Tetragonal BaSnBr4 from first principles

BaSnBr4 was modelled from PbSnF4 (P4/nmm) by replacing F by Br, then replacing Pb by Ba.

The geometry is from rVV10 (our DFT code, 420 eV cutoff) under symmetry constraints. Single-point runs followed with the hybrid HSE06@PBE (GPAW) and GLLB-SC (GPAW).

Computing times, on virtual CPUs of a shared Intel Xeon (Granite Rapids) server
Method | k-points | One run
rVV10 (our DFT code) | 4×4×2 | not given
GLLB-SC (GPAW) | 4×4×2 | 3.8 min on 2 CPUs
HSE06@PBE (GPAW) | 3×3×1 | 1.7 min on 2 CPUs
One run is the wall time to compute the 12-atom cell from scratch, at fixed geometry with those k-points, plus any analysis of its bands, orbitals and charges, which differs between methods.

A machine-learned potential finds that this structure, once disturbed, distorts and gains at least 62 meV per atom. The HSE06@PBE k-mesh misses a band edge, which was reached by a step of 0.46 eV along the rVV10 bands. The formation energy's elemental references include the Br2 molecule. In rVV10, the valence edge lies off the points of symmetry and was only roughly located, which at times puts the hole mass 10% or more off. The geometry comes from the rVV10 functional, which tends to make lattice constants too large, by up to about 3%.

Property | Method and value
Band gap (eV) | rVV10 gives 2.43, HSE06@PBE gives 3.43, GLLB-SC gives 4.24
Formation energy (eV/atom) | rVV10 gives −1.733
Volume per atom (Å³) | rVV10 gives 33.13
Harmonic-mean electron mass (m_e) | rVV10 gives 0.555
Harmonic-mean hole mass (m_e) | rVV10 gives 1.04
Highest TO phonon at Γ (cm⁻¹) | rVV10 gives 178

In rVV10 the gap is indirect; the valence edge is mainly Br p; the conduction edge is mainly Sn p and Br p.

At 0 K, rVV10 finds a vibration that is very soft or unstable.

The crystal is tetragonal (P4/nmm). Its primitive cell in extended XYZ format, in Å:
12
Lattice="5.7035 0 0 0 5.7035 0 0 0 12.2206" pbc="T T T"
Br 0 2.852 3.872
Br 2.852 0 8.348
Br 2.852 2.852 6.11
Br 0 0 6.11
Br 0 0 1.878
Br 2.852 2.852 1.878
Br 2.852 2.852 10.343
Br 0 0 10.343
Sn 0 2.852 1.134
Sn 2.852 0 11.087
Ba 0 2.852 7.925
Ba 2.852 0 4.296